Relaxed structures: MgZn3S4

Hydrostatic pressure was applied to MgZn3S4. The atoms and the lattice relaxed at each pressure.

MgZn3S4 (Pm-3m), unstable to distortion according to a learned potential, relaxed in LDA (SIESTA):
{"group": "Pm-3m", "cell": {"a": 5.036}, "sites": [["Mg", "1b", 0.5, 0.5, 0.5], ["S", "1a", 0, 0, 0], ["S", "3c", 0, 0.5, 0.5], ["Zn", "3d", 0, 0, 0.5]]}

MgZn3S4 (Pm-3m), at 2.5 GPa, relaxed in PBEsol (VASP):
{"group": "Pm-3m", "cell": {"a": 5.019}, "sites": [["Mg", "1b", 0.5, 0.5, 0.5], ["S", "1a", 0, 0, 0], ["S", "3c", 0, 0.5, 0.5], ["Zn", "3d", 0, 0, 0.5]]}

MgZn3S4 (Pm-3m), at 2.5 GPa, relaxed in LDA (SIESTA):
{"group": "Pm-3m", "cell": {"a": 4.998}, "sites": [["Mg", "1b", 0.5, 0.5, 0.5], ["S", "1a", 0, 0, 0], ["S", "3c", 0, 0.5, 0.5], ["Zn", "3d", 0, 0, 0.5]]}

MgZn3S4 (Pm-3m), at 5 GPa, relaxed in PBEsol (VASP):
{"group": "Pm-3m", "cell": {"a": 4.981}, "sites": [["Mg", "1b", 0.5, 0.5, 0.5], ["S", "1a", 0, 0, 0], ["S", "3c", 0, 0.5, 0.5], ["Zn", "3d", 0, 0, 0.5]]}

MgZn3S4 (Pm-3m), at 5 GPa, relaxed in LDA (SIESTA):
{"group": "Pm-3m", "cell": {"a": 4.962}, "sites": [["Mg", "1b", 0.5, 0.5, 0.5], ["S", "1a", 0, 0, 0], ["S", "3c", 0, 0.5, 0.5], ["Zn", "3d", 0, 0, 0.5]]}

MgZn3S4 (Pm-3m), at 7.5 GPa, relaxed in PBEsol (VASP):
{"group": "Pm-3m", "cell": {"a": 4.947}, "sites": [["Mg", "1b", 0.5, 0.5, 0.5], ["S", "1a", 0, 0, 0], ["S", "3c", 0, 0.5, 0.5], ["Zn", "3d", 0, 0, 0.5]]}

MgZn3S4 (Pm-3m), at 7.5 GPa, relaxed in LDA (SIESTA):
{"group": "Pm-3m", "cell": {"a": 4.929}, "sites": [["Mg", "1b", 0.5, 0.5, 0.5], ["S", "1a", 0, 0, 0], ["S", "3c", 0, 0.5, 0.5], ["Zn", "3d", 0, 0, 0.5]]}

MgZn3S4 (Pm-3m), at 10 GPa, relaxed in PBEsol (VASP):
{"group": "Pm-3m", "cell": {"a": 4.915}, "sites": [["Mg", "1b", 0.5, 0.5, 0.5], ["S", "1a", 0, 0, 0], ["S", "3c", 0, 0.5, 0.5], ["Zn", "3d", 0, 0, 0.5]]}

MgZn3S4 (Pm-3m), at 10 GPa, relaxed in LDA (SIESTA):
{"group": "Pm-3m", "cell": {"a": 4.9}, "sites": [["Mg", "1b", 0.5, 0.5, 0.5], ["S", "1a", 0, 0, 0], ["S", "3c", 0, 0.5, 0.5], ["Zn", "3d", 0, 0, 0.5]]}
